Computed properties of BaSn5Te6 (C2/m)

The starting structure is a calculated one from the Alexandria database (agm006121974).

Method
Our DFT code relaxed the cell in r2SCAN, with our DFT code's soft PAW datasets, plane waves to 500 eV, Gaussian smearing of 0.02 eV. That geometry also served for the hybrid HSE06 (our DFT code). A copy was also relaxed with PBEsol (our DFT code).

Computing times, on virtual CPUs of a shared AMD EPYC server
Method | k-points | One run
r2SCAN (our DFT code) | 4×4×3 | 90 s on 1 CPU
r2SCAN (VASP) | 4×4×3 | not given
PBEsol (our DFT code) | 4×4×3 | 59 s on 1 CPU
OFR2 (VASP) | 4×4×3 | not given
r2SCAN+SOC (our DFT code) | 4×4×3 | 2.2 min on 4 CPUs
HSE06 (our DFT code) | 2×2×2 | 70 s on 1 CPU
sX-LDA (VASP) | 2×2×2 | not given
One run is the wall time to compute the 12-atom cell from scratch, at fixed geometry with those k-points, plus any analysis of its bands, orbitals and charges, which differs between methods. Semilocal runs correct the energies, forces and stresses of HSE06 (our DFT code) for a coarse k-mesh, and a single run's time leaves them out.

Spin-orbit coupling is left out of the properties listed below, though the crystal holds Te. The HSE06 k-mesh is coarse, which can put its gap about 0.1 eV off.

Properties
Property | Method and value
Band gap (eV) | r2SCAN gives 0.66, HSE06 gives 0.85, PBEsol gives 0.38
Formation energy (eV/atom) | r2SCAN gives −0.533, PBEsol gives −0.505
Volume per atom (Å³) | r2SCAN gives 34.57, PBEsol gives 33.04
Bulk modulus (GPa) | PBEsol gives 43
Harmonic-mean electron mass (m_e) | PBEsol gives 0.114

In r2SCAN the gap is direct; the valence edge is mainly Te p and Sn s; the conduction edge is mainly Sn p.

Stability
At 0 K, PBEsol finds no imaginary vibration at the zone centre, though the machine-learned potential SevenNet-0 finds it unstable, with imaginary vibration at the zone centre (down to 31i cm⁻¹).

Structure
The crystal is monoclinic (C2/m). Its primitive cell in fractional coordinates:
a, b, c = 7.968, 7.968, 7.952 Å; α, β, γ = 99.56°, 99.56°, 119.5°
Sn 0.5 0.5 0.5
Sn 0.6626 0.3374 0
Sn 0.3374 0.6626 0
Sn 0.8323 0.1677 0.5
Sn 0.1677 0.8323 0.5
Te 0.2681 0.2681 0.7485
Te 0.7319 0.7319 0.2515
Te 0.9118 0.5628 0.7392
Te 0.0882 0.4372 0.2608
Te 0.4372 0.0882 0.2608
Te 0.5628 0.9118 0.7392
Ba 0 0 0